Relaxed structures: LiBiO3

In LiBiO3, a fraction x of the Li atoms was replaced by K. Every composition used one cell of 10 atoms with 2 of these sites, and the atoms and the lattice relaxed.

KBiO3 (R-3c), relaxed in PBEsol (VASP):
{"group": "R-3c", "cell": {"a": 5.966, "c": 14.34}, "sites": [["Bi", "6b", 0, 0, 0], ["K", "6a", 0, 0, 0.25], ["O", "18e", 0, 0.4461, 0.25]]}
